Relaxed structures: CuSn2Zn3O6

In CuSn2Zn3O6 at 6 GPa, every Cu atom was replaced by Mg, Ge or Hg. Each began in the structure of CuSn2Zn3O6, and the atoms and the lattice relaxed at 6 GPa within its symmetry.

MgSn2Zn3O6 (Pmm2), at 6 GPa, relaxed in PBE+D3(BJ) (VASP):
{"group": "Pmm2", "cell": {"a": 3.216, "b": 10.873, "c": 4.45}, "sites": [["Mg", "1b", 0, 0.5, 0.3134], ["O", "1a", 0, 0, 0.1037], ["O", "1d", 0.5, 0.5, 0.0846], ["O", "2g", 0, 0.2938, 0.081], ["O", "2h", 0.5, 0.1496, 0.6048], ["Sn", "2h", 0.5, 0.3387, 0.7926], ["Zn", "1c", 0.5, 0, 0.8512], ["Zn", "2g", 0, 0.1497, 0.3453]]}

GeSn2Zn3O6 (Pmm2), at 6 GPa, relaxed in PBE+D3(BJ) (VASP):
{"group": "Pmm2", "cell": {"a": 3.219, "b": 11.118, "c": 4.407}, "sites": [["Ge", "1b", 0, 0.5, 0.3626], ["O", "1a", 0, 0, 0.0979], ["O", "1d", 0.5, 0.5, 0.0896], ["O", "2g", 0, 0.2918, 0.0813], ["O", "2h", 0.5, 0.1477, 0.5997], ["Sn", "2h", 0.5, 0.3321, 0.7849], ["Zn", "1c", 0.5, 0, 0.8433], ["Zn", "2g", 0, 0.1474, 0.3374]]}

HgSn2Zn3O6 (Pmm2), at 6 GPa, relaxed in PBE+D3(BJ) (VASP):
{"group": "Pmm2", "cell": {"a": 3.244, "b": 10.648, "c": 4.609}, "sites": [["Hg", "1b", 0, 0.5, 0.4298], ["O", "1a", 0, 0, 0.0886], ["O", "1d", 0.5, 0.5, 0.0643], ["O", "2g", 0, 0.2761, 0.0464], ["O", "2h", 0.5, 0.1508, 0.5889], ["Sn", "2h", 0.5, 0.3365, 0.8055], ["Zn", "1c", 0.5, 0, 0.847], ["Zn", "2g", 0, 0.147, 0.3444]]}
